Relaxed structures from a DFT study of Si (Fd-3m) with Sb on 0.463% of the Si sites (2.3×10²⁰ cm⁻³); periodic array of neutral dopants, at the undoped r2SCAN lattice

They can include metastable forms, forms that only their symmetry keeps from distorting, and reference structures, such as a clean host or a free molecule. Many lattices were held, and may come from another functional.

A doped cell (1 Sb and 215 Si atoms), relaxed in r2SCAN on the undoped crystal's lattice:
216
Lattice="16.333 0 0 0 16.333 0 0 0 16.333" pbc="T T T"
Si 0.644 0.667 0.717
Si 6.161 0.694 0.717
Si 11.569 0.681 0.683
Si 3.416 3.439 0.717
Si 8.852 3.406 0.684
Si 14.284 3.404 0.682
Si 0.679 6.132 0.682
Si 6.128 6.13 0.684
Si 11.569 6.127 0.682
Si 3.403 8.847 0.683
Si 8.849 8.847 0.682
Si 14.29 8.847 0.682
Si 0.677 11.564 0.684
Si 6.126 11.562 0.682
Si 11.569 11.567 0.682
Si 3.39 14.255 0.717
Si 8.854 14.29 0.682
Si 14.286 14.288 0.684
Si 10.211 2.042 2.044
Si 7.486 4.764 2.042
Si 12.928 4.766 2.044
Si 4.764 7.489 2.044
Si 10.208 7.486 2.043
Si 15.65 7.489 2.044
Si 2.041 10.205 2.044
Si 7.489 10.206 2.044
Si 12.931 10.208 2.043
Si 10.211 12.928 2.044
Si 15.652 12.93 2.042
Si 12.928 15.652 2.044
Si 4.763 2.041 2.055
Si 15.631 2.048 2.063
Si 2.035 4.785 2.063
Si 4.771 12.909 2.063
Si 7.507 15.646 2.063
Si 2.043 15.653 2.055
Si 3.403 0.681 3.414
Si 8.859 0.683 3.414
Si 14.28 0.678 3.414
Si 0.679 3.404 3.41
Si 6.128 3.406 3.408
Si 11.569 3.404 3.404
Si 3.405 6.137 3.414
Si 8.847 6.125 3.403
Si 14.291 6.126 3.403
Si 0.679 8.847 3.404
Si 6.127 8.847 3.404
Si 11.569 8.847 3.403
Si 3.4 11.558 3.414
Si 8.848 11.569 3.403
Si 14.291 11.569 3.403
Si 0.677 14.288 3.408
Si 6.126 14.29 3.41
Si 11.569 14.29 3.404
Si 2.04 2.043 4.769
Si 7.489 2.042 4.766
Si 12.925 2.043 4.769
Si 4.764 4.766 4.766
Si 10.208 4.765 4.764
Si 15.65 4.766 4.766
Si 2.04 7.491 4.769
Si 7.487 7.486 4.764
Si 12.93 7.486 4.764
Si 4.766 10.203 4.769
Si 10.208 10.208 4.764
Si 15.651 10.208 4.764
Si 2.041 12.928 4.766
Si 7.489 12.928 4.766
Si 12.931 12.929 4.764
Si 4.766 15.651 4.769
Si 10.213 15.651 4.769
Si 15.65 15.652 4.766
Si 0.678 0.681 6.125
Si 6.128 0.681 6.125
Si 11.569 0.681 6.125
Si 3.403 3.405 6.125
Si 8.849 3.404 6.125
Si 14.29 3.404 6.125
Si 0.679 6.127 6.125
Si 6.127 6.127 6.125
Si 11.569 6.125 6.125
Si 3.403 8.847 6.125
Si 8.847 8.847 6.125
Si 14.291 8.847 6.125
Si 0.679 11.567 6.125
Si 6.127 11.567 6.125
Si 11.569 11.569 6.125
Si 3.403 14.289 6.125
Si 8.849 14.29 6.125
Si 14.29 14.29 6.125
Si 4.766 2.043 7.481
Si 10.213 2.043 7.481
Si 15.65 2.042 7.483
Si 2.041 4.766 7.483
Si 7.489 4.766 7.483
Si 12.931 4.765 7.486
Si 4.766 7.491 7.481
Si 10.208 7.486 7.486
Si 15.651 7.486 7.486
Si 2.04 10.203 7.481
Si 7.487 10.208 7.486
Si 12.93 10.208 7.486
Si 4.764 12.928 7.483
Si 10.208 12.929 7.486
Si 15.65 12.928 7.483
Si 2.04 15.651 7.481
Si 7.489 15.652 7.483
Si 12.925 15.651 7.481
Si 3.403 0.681 8.836
Si 8.859 0.678 8.835
Si 14.28 0.683 8.835
Si 0.677 3.406 8.842
Si 6.126 3.404 8.84
Si 11.569 3.404 8.845
Si 3.4 6.137 8.835
Si 8.848 6.126 8.846
Si 14.291 6.125 8.847
Si 0.679 8.847 8.845
Si 6.127 8.847 8.845
Si 11.569 8.847 8.847
Si 3.405 11.558 8.835
Si 8.847 11.569 8.847
Si 14.291 11.569 8.846
Si 0.679 14.29 8.84
Si 6.128 14.288 8.842
Si 11.569 14.29 8.845
Si 2.043 2.041 10.195
Si 7.507 2.048 10.187
Si 12.928 2.042 10.205
Si 4.771 4.785 10.187
Si 10.211 4.766 10.205
Si 15.652 4.764 10.208
Si 2.041 7.489 10.205
Si 7.489 7.489 10.205
Si 12.931 7.486 10.207
Si 4.764 10.205 10.205
Si 10.208 10.208 10.207
Si 15.65 10.206 10.205
Si 2.035 12.909 10.187
Si 7.486 12.93 10.208
Si 12.928 12.928 10.205
Si 15.631 15.646 10.187
Si 4.763 15.653 10.195
Si 10.211 15.652 10.205
Si 0.644 0.694 11.533
Si 6.161 0.667 11.533
Si 3.39 3.439 11.533
Si 3.416 14.255 11.533
Si 11.569 0.681 11.567
Si 8.854 3.404 11.568
Si 14.286 3.406 11.566
Si 0.677 6.13 11.566
Si 6.126 6.132 11.568
Si 11.569 6.127 11.568
Si 3.403 8.847 11.567
Si 8.849 8.847 11.568
Si 14.29 8.847 11.568
Si 0.679 11.562 11.568
Si 6.128 11.564 11.566
Si 11.569 11.567 11.568
Si 8.852 14.288 11.566
Si 14.284 14.29 11.568
Si 4.883 2.161 12.811
Si 1.923 15.533 12.811
Si 10.213 2.043 12.928
Si 15.639 2.041 12.931
Si 2.043 4.777 12.931
Si 7.507 4.785 12.924
Si 12.928 4.766 12.93
Si 4.766 7.491 12.928
Si 10.213 7.491 12.929
Si 15.65 7.489 12.93
Si 2.04 10.203 12.928
Si 7.489 10.205 12.93
Si 12.925 10.203 12.929
Si 4.763 12.917 12.931
Si 10.211 12.928 12.93
Si 15.631 12.909 12.924
Si 7.499 15.653 12.931
Si 12.925 15.651 12.928
Sb 3.403 0.681 14.291
Si 8.858 0.681 14.291
Si 14.28 0.681 14.291
Si 0.644 3.439 14.278
Si 6.161 3.439 14.304
Si 11.569 3.405 14.291
Si 3.403 6.136 14.291
Si 8.859 6.137 14.294
Si 14.28 6.137 14.289
Si 0.678 8.847 14.291
Si 6.128 8.847 14.291
Si 11.569 8.847 14.291
Si 3.403 11.558 14.291
Si 8.859 11.558 14.289
Si 14.28 11.558 14.294
Si 0.644 14.255 14.304
Si 6.161 14.255 14.278
Si 11.569 14.289 14.291
Si 7.499 2.041 15.652
Si 12.925 2.043 15.654
Si 4.763 4.777 15.652
Si 10.211 4.766 15.653
Si 15.631 4.785 15.659
Si 2.04 7.491 15.654
Si 7.489 7.489 15.653
Si 12.925 7.491 15.654
Si 4.766 10.203 15.654
Si 10.213 10.203 15.654
Si 15.65 10.205 15.653
Si 2.043 12.917 15.652
Si 7.507 12.909 15.659
Si 12.928 12.928 15.653
Si 10.213 15.651 15.654
Si 15.639 15.653 15.652
Si 1.923 2.161 15.772
Si 4.883 15.533 15.772
